Crystal record: K2SrSnCl6 (P4/mmm)

This crystal was built from K2PbSnCl6 (P4/mmm; itself made from CsPbI3 by substitution) by replacing Pb by Sr.

Structure relaxed by PBE in the program GPAW. Relaxed separately: the machine-learned potential MACE-MPA-0.

Computing times, on virtual CPUs of a shared server
Method | k-points | One run
PBE (GPAW) | 6×6×3 | 5.3 min on 2 CPUs
MACE-MPA-0 | n/a | under 1 s on 1 CPU
One run is the wall time to compute the 10-atom cell from scratch, at fixed geometry with those k-points, plus any analysis of its bands, orbitals and charges, which differs between methods.

A machine-learned potential finds that this structure, once disturbed, distorts and gains at least 79 meV per atom.

The crystal is tetragonal (P4/mmm). Its primitive cell in extended XYZ format, in Å:
10
Lattice="5.6273 0 0 0 5.6273 0 0 0 11.2738" pbc="T T T"
Cl 0 2.814 0
Cl 2.814 0 0
Cl 0 0 2.781
Cl 0 2.814 5.637
Cl 2.814 0 5.637
Cl 0 0 8.493
K 2.814 2.814 2.704
K 2.814 2.814 8.569
Sn 0 0 0
Sr 0 0 5.637

Sr has 6 Cl at 2.81 to 2.86 Å; Sn has 6 Cl at 2.78 to 2.81 Å.

At 0 K, MACE-MPA-0 finds it unstable, with imaginary vibration at the zone centre (down to 44i cm⁻¹).

Property | PBE | MACE-MPA-0
Band gap (eV) | 1.70 | n/a
Formation energy (eV/atom) | −1.814 | −1.889
Volume per atom (Å³) | 35.70 | 35.76
Harmonic-mean electron mass (m_e) | 0.287 | n/a
Harmonic-mean hole mass (m_e) | 0.22 | n/a

In PBE the gap is direct; the valence edge is mainly Cl p and Sn s; the conduction edge is mainly Sn p.